Relaxed structures: Sc3ZnAl2

Biaxial strain was applied to Sc3ZnAl2 in the (110) plane. Positive strain is tensile. The atoms and the rest of the lattice relaxed, so that the only stress is the imposed one.

Sc3ZnAl2 (P4/mmm), relaxed in SCAN+rVV10 (VASP):
{"group": "P4/mmm", "cell": {"a": 3.319, "c": 10.208}, "sites": [["Al", "2h", 0.5, 0.5, 0.1703], ["Sc", "1a", 0, 0, 0], ["Sc", "2g", 0, 0, 0.3405], ["Zn", "1d", 0.5, 0.5, 0.5]]}

Sc3ZnAl2 (P4/mmm), relaxed in HSEsol (our DFT code):
{"group": "P4/mmm", "cell": {"a": 3.289, "c": 10.304}, "sites": [["Al", "2h", 0.5, 0.5, 0.1708], ["Sc", "1a", 0, 0, 0], ["Sc", "2g", 0, 0, 0.3393], ["Zn", "1d", 0.5, 0.5, 0.5]]}

Sc3ZnAl2 (P4/mmm), relaxed in LDA (CP2K):
{"group": "P4/mmm", "cell": {"a": 3.245, "c": 10.17}, "sites": [["Al", "2h", 0.5, 0.5, 0.1715], ["Sc", "1a", 0, 0, 0], ["Sc", "2g", 0, 0, 0.3414], ["Zn", "1d", 0.5, 0.5, 0.5]]}

Sc3ZnAl2 (P4/mmm), -3% biaxial strain in the (110) plane, relaxed in r2SCAN (our DFT code):
{"group": "Cmmm", "cell": {"a": 4.545, "b": 4.743, "c": 10.063}, "sites": [["Al", "4l", 0, 0.5, 0.1705], ["Sc", "2a", 0, 0, 0], ["Sc", "4k", 0, 0, 0.3403], ["Zn", "2c", 0, 0.5, 0.5]]}

Sc3ZnAl2 (P4/mmm), -3% biaxial strain in the (110) plane, relaxed in PBEsol (our DFT code):
{"group": "Cmmm", "cell": {"a": 4.504, "b": 4.704, "c": 9.998}, "sites": [["Al", "4l", 0, 0.5, 0.1707], ["Sc", "2a", 0, 0, 0], ["Sc", "4k", 0, 0, 0.3405], ["Zn", "2c", 0, 0.5, 0.5]]}

Sc3ZnAl2 (P4/mmm), -3% biaxial strain in the (110) plane, relaxed in SCAN+rVV10 (VASP):
{"group": "Cmmm", "cell": {"a": 4.548, "b": 4.743, "c": 9.922}, "sites": [["Al", "4l", 0, 0.5, 0.1695], ["Sc", "2a", 0, 0, 0], ["Sc", "4k", 0, 0, 0.34], ["Zn", "2c", 0, 0.5, 0.5]]}

Sc3ZnAl2 (P4/mmm), -3% biaxial strain in the (110) plane, relaxed in HSE06 (our DFT code):
{"group": "Cmmm", "cell": {"a": 4.552, "b": 4.746, "c": 10.075}, "sites": [["Al", "4l", 0, 0.5, 0.1697], ["Sc", "2a", 0, 0, 0], ["Sc", "4k", 0, 0, 0.3379], ["Zn", "2c", 0, 0.5, 0.5]]}

Sc3ZnAl2 (P4/mmm), -3% biaxial strain in the (110) plane, relaxed in HSEsol (our DFT code):
{"group": "Cmmm", "cell": {"a": 4.512, "b": 4.703, "c": 9.994}, "sites": [["Al", "4l", 0, 0.5, 0.1701], ["Sc", "2a", 0, 0, 0], ["Sc", "4k", 0, 0, 0.3388], ["Zn", "2c", 0, 0.5, 0.5]]}

Sc3ZnAl2 (P4/mmm), -3% biaxial strain in the (110) plane, relaxed in LDA (CP2K):
{"group": "Cmmm", "cell": {"a": 4.452, "b": 4.651, "c": 9.864}, "sites": [["Al", "4l", 0, 0.5, 0.1706], ["Sc", "2a", 0, 0, 0], ["Sc", "4k", 0, 0, 0.3404], ["Zn", "2c", 0, 0.5, 0.5]]}

Sc3ZnAl2 (P4/mmm), -1.5% biaxial strain in the (110) plane, relaxed in r2SCAN (our DFT code):
{"group": "Cmmm", "cell": {"a": 4.615, "b": 4.714, "c": 10.218}, "sites": [["Al", "4l", 0, 0.5, 0.1711], ["Sc", "2a", 0, 0, 0], ["Sc", "4k", 0, 0, 0.3408], ["Zn", "2c", 0, 0.5, 0.5]]}

Sc3ZnAl2 (P4/mmm), -1.5% biaxial strain in the (110) plane, relaxed in PBEsol (our DFT code):
{"group": "Cmmm", "cell": {"a": 4.574, "b": 4.674, "c": 10.152}, "sites": [["Al", "4l", 0, 0.5, 0.1712], ["Sc", "2a", 0, 0, 0], ["Sc", "4k", 0, 0, 0.341], ["Zn", "2c", 0, 0.5, 0.5]]}

Sc3ZnAl2 (P4/mmm), -1.5% biaxial strain in the (110) plane, relaxed in SCAN+rVV10 (VASP):
{"group": "Cmmm", "cell": {"a": 4.619, "b": 4.717, "c": 10.075}, "sites": [["Al", "4l", 0, 0.5, 0.1697], ["Sc", "2a", 0, 0, 0], ["Sc", "4k", 0, 0, 0.34], ["Zn", "2c", 0, 0.5, 0.5]]}

Sc3ZnAl2 (P4/mmm), -1.5% biaxial strain in the (110) plane, relaxed in HSE06 (our DFT code):
{"group": "Cmmm", "cell": {"a": 4.623, "b": 4.72, "c": 10.231}, "sites": [["Al", "4l", 0, 0.5, 0.17], ["Sc", "2a", 0, 0, 0], ["Sc", "4k", 0, 0, 0.338], ["Zn", "2c", 0, 0.5, 0.5]]}

Sc3ZnAl2 (P4/mmm), -1.5% biaxial strain in the (110) plane, relaxed in HSEsol (our DFT code):
{"group": "Cmmm", "cell": {"a": 4.581, "b": 4.678, "c": 10.149}, "sites": [["Al", "4l", 0, 0.5, 0.1704], ["Sc", "2a", 0, 0, 0], ["Sc", "4k", 0, 0, 0.339], ["Zn", "2c", 0, 0.5, 0.5]]}

Sc3ZnAl2 (P4/mmm), -1.5% biaxial strain in the (110) plane, relaxed in LDA (CP2K):
{"group": "Cmmm", "cell": {"a": 4.52, "b": 4.619, "c": 10.017}, "sites": [["Al", "4l", 0, 0.5, 0.1711], ["Sc", "2a", 0, 0, 0], ["Sc", "4k", 0, 0, 0.3409], ["Zn", "2c", 0, 0.5, 0.5]]}

Sc3ZnAl2 (P4/mmm), +1.5% biaxial strain in the (110) plane, relaxed in r2SCAN (our DFT code):
{"group": "Cmmm", "cell": {"a": 4.657, "b": 4.755, "c": 10.53}, "sites": [["Al", "4l", 0, 0.5, 0.1718], ["Sc", "2a", 0, 0, 0], ["Sc", "4k", 0, 0, 0.3415], ["Zn", "2c", 0, 0.5, 0.5]]}

Sc3ZnAl2 (P4/mmm), +1.5% biaxial strain in the (110) plane, relaxed in PBEsol (our DFT code):
{"group": "Cmmm", "cell": {"a": 4.614, "b": 4.713, "c": 10.462}, "sites": [["Al", "4l", 0, 0.5, 0.1719], ["Sc", "2a", 0, 0, 0], ["Sc", "4k", 0, 0, 0.3417], ["Zn", "2c", 0, 0.5, 0.5]]}

Sc3ZnAl2 (P4/mmm), +1.5% biaxial strain in the (110) plane, relaxed in SCAN+rVV10 (VASP):
{"group": "Cmmm", "cell": {"a": 4.663, "b": 4.759, "c": 10.382}, "sites": [["Al", "4l", 0, 0.5, 0.1713], ["Sc", "2a", 0, 0, 0], ["Sc", "4k", 0, 0, 0.342], ["Zn", "2c", 0, 0.5, 0.5]]}

Sc3ZnAl2 (P4/mmm), +1.5% biaxial strain in the (110) plane, relaxed in HSE06 (our DFT code):
{"group": "Cmmm", "cell": {"a": 4.667, "b": 4.764, "c": 10.542}, "sites": [["Al", "4l", 0, 0.5, 0.1706], ["Sc", "2a", 0, 0, 0], ["Sc", "4k", 0, 0, 0.3382], ["Zn", "2c", 0, 0.5, 0.5]]}

Sc3ZnAl2 (P4/mmm), +1.5% biaxial strain in the (110) plane, relaxed in HSEsol (our DFT code):
{"group": "Cmmm", "cell": {"a": 4.626, "b": 4.721, "c": 10.458}, "sites": [["Al", "4l", 0, 0.5, 0.171], ["Sc", "2a", 0, 0, 0], ["Sc", "4k", 0, 0, 0.3394], ["Zn", "2c", 0, 0.5, 0.5]]}

Sc3ZnAl2 (P4/mmm), +1.5% biaxial strain in the (110) plane, relaxed in LDA (CP2K):
{"group": "Cmmm", "cell": {"a": 4.559, "b": 4.658, "c": 10.322}, "sites": [["Al", "4l", 0, 0.5, 0.1719], ["Sc", "2a", 0, 0, 0], ["Sc", "4k", 0, 0, 0.3418], ["Zn", "2c", 0, 0.5, 0.5]]}

Sc3ZnAl2 (P4/mmm), +3% biaxial strain in the (110) plane, relaxed in r2SCAN (our DFT code):
{"group": "Cmmm", "cell": {"a": 4.63, "b": 4.826, "c": 10.685}, "sites": [["Al", "4l", 0, 0.5, 0.1721], ["Sc", "2a", 0, 0, 0], ["Sc", "4k", 0, 0, 0.3417], ["Zn", "2c", 0, 0.5, 0.5]]}

Sc3ZnAl2 (P4/mmm), +3% biaxial strain in the (110) plane, relaxed in PBEsol (our DFT code):
{"group": "Cmmm", "cell": {"a": 4.585, "b": 4.783, "c": 10.616}, "sites": [["Al", "4l", 0, 0.5, 0.1721], ["Sc", "2a", 0, 0, 0], ["Sc", "4k", 0, 0, 0.3419], ["Zn", "2c", 0, 0.5, 0.5]]}

Sc3ZnAl2 (P4/mmm), +3% biaxial strain in the (110) plane, relaxed in SCAN+rVV10 (VASP):
{"group": "Cmmm", "cell": {"a": 4.637, "b": 4.83, "c": 10.536}, "sites": [["Al", "4l", 0, 0.5, 0.171], ["Sc", "2a", 0, 0, 0], ["Sc", "4k", 0, 0, 0.3412], ["Zn", "2c", 0, 0.5, 0.5]]}

Sc3ZnAl2 (P4/mmm), +3% biaxial strain in the (110) plane, relaxed in HSE06 (our DFT code):
{"group": "Cmmm", "cell": {"a": 4.643, "b": 4.834, "c": 10.698}, "sites": [["Al", "4l", 0, 0.5, 0.1708], ["Sc", "2a", 0, 0, 0], ["Sc", "4k", 0, 0, 0.3382], ["Zn", "2c", 0, 0.5, 0.5]]}

Sc3ZnAl2 (P4/mmm), +3% biaxial strain in the (110) plane, relaxed in HSEsol (our DFT code):
{"group": "Cmmm", "cell": {"a": 4.601, "b": 4.791, "c": 10.612}, "sites": [["Al", "4l", 0, 0.5, 0.1712], ["Sc", "2a", 0, 0, 0], ["Sc", "4k", 0, 0, 0.3395], ["Zn", "2c", 0, 0.5, 0.5]]}

Sc3ZnAl2 (P4/mmm), +3% biaxial strain in the (110) plane, relaxed in LDA (CP2K):
{"group": "Cmmm", "cell": {"a": 4.529, "b": 4.727, "c": 10.474}, "sites": [["Al", "4l", 0, 0.5, 0.1722], ["Sc", "2a", 0, 0, 0], ["Sc", "4k", 0, 0, 0.3421], ["Zn", "2c", 0, 0.5, 0.5]]}

Sc3ZnAl2 (P4/mmm), +3% biaxial strain in the (110) plane, other dimensions held, relaxed in r2SCAN (our DFT code):
{"group": "Cmmm", "cell": {"a": 4.685, "b": 4.826, "c": 10.685}, "sites": [["Al", "4l", 0, 0.5, 0.1721], ["Sc", "2a", 0, 0, 0], ["Sc", "4k", 0, 0, 0.3416], ["Zn", "2c", 0, 0.5, 0.5]]}

Sc3ZnAl2 (P4/mmm), +3% biaxial strain in the (110) plane, other dimensions held, relaxed in PBEsol (our DFT code):
{"group": "Cmmm", "cell": {"a": 4.643, "b": 4.783, "c": 10.616}, "sites": [["Al", "4l", 0, 0.5, 0.1722], ["Sc", "2a", 0, 0, 0], ["Sc", "4k", 0, 0, 0.3419], ["Zn", "2c", 0, 0.5, 0.5]]}

Sc3ZnAl2 (P4/mmm), +3% biaxial strain in the (110) plane, other dimensions held, relaxed in SCAN+rVV10 (VASP):
{"group": "Cmmm", "cell": {"a": 4.689, "b": 4.83, "c": 10.536}, "sites": [["Al", "4l", 0, 0.5, 0.171], ["Sc", "2a", 0, 0, 0], ["Sc", "4k", 0, 0, 0.3412], ["Zn", "2c", 0, 0.5, 0.5]]}

Sc3ZnAl2 (P4/mmm), +3% biaxial strain in the (110) plane, other dimensions held, relaxed in HSE06 (our DFT code):
{"group": "Cmmm", "cell": {"a": 4.693, "b": 4.834, "c": 10.698}, "sites": [["Al", "4l", 0, 0.5, 0.1708], ["Sc", "2a", 0, 0, 0], ["Sc", "4k", 0, 0, 0.3382], ["Zn", "2c", 0, 0.5, 0.5]]}

Sc3ZnAl2 (P4/mmm), +3% biaxial strain in the (110) plane, other dimensions held, relaxed in HSEsol (our DFT code):
{"group": "Cmmm", "cell": {"a": 4.651, "b": 4.791, "c": 10.612}, "sites": [["Al", "4l", 0, 0.5, 0.1713], ["Sc", "2a", 0, 0, 0], ["Sc", "4k", 0, 0, 0.3394], ["Zn", "2c", 0, 0.5, 0.5]]}

Sc3ZnAl2 (P4/mmm), +3% biaxial strain in the (110) plane, other dimensions held, relaxed in LDA (CP2K):
{"group": "Cmmm", "cell": {"a": 4.589, "b": 4.727, "c": 10.474}, "sites": [["Al", "4l", 0, 0.5, 0.1722], ["Sc", "2a", 0, 0, 0], ["Sc", "4k", 0, 0, 0.3421], ["Zn", "2c", 0, 0.5, 0.5]]}
